Relaxed structures from a DFT study of ZrO2 (P21/c)

They can include metastable forms, forms that only their symmetry keeps from distorting, and reference structures, such as a clean host or a free molecule. Many lattices were held, and may come from another functional.

The perfect crystal (ZrO2), relaxed in r2SCAN with the lattice free:
{"group": "P2_1/c", "cell": {"a": 5.153, "b": 5.229, "c": 5.327, "beta": 99.36}, "sites": [["O", "4e", 0.0506, 0.7425, 0.5215], ["O", "4e", 0.4302, 0.1654, 0.6567], ["Zr", "4e", 0.2237, 0.0419, 0.2903]]}

The perfect crystal (ZrO2), relaxed in PBEsol with the lattice free:
{"group": "P2_1/c", "cell": {"a": 5.128, "b": 5.215, "c": 5.293, "beta": 99.56}, "sites": [["O", "4e", 0.0516, 0.7421, 0.5199], ["O", "4e", 0.4291, 0.1619, 0.66], ["Zr", "4e", 0.2227, 0.0429, 0.2906]]}
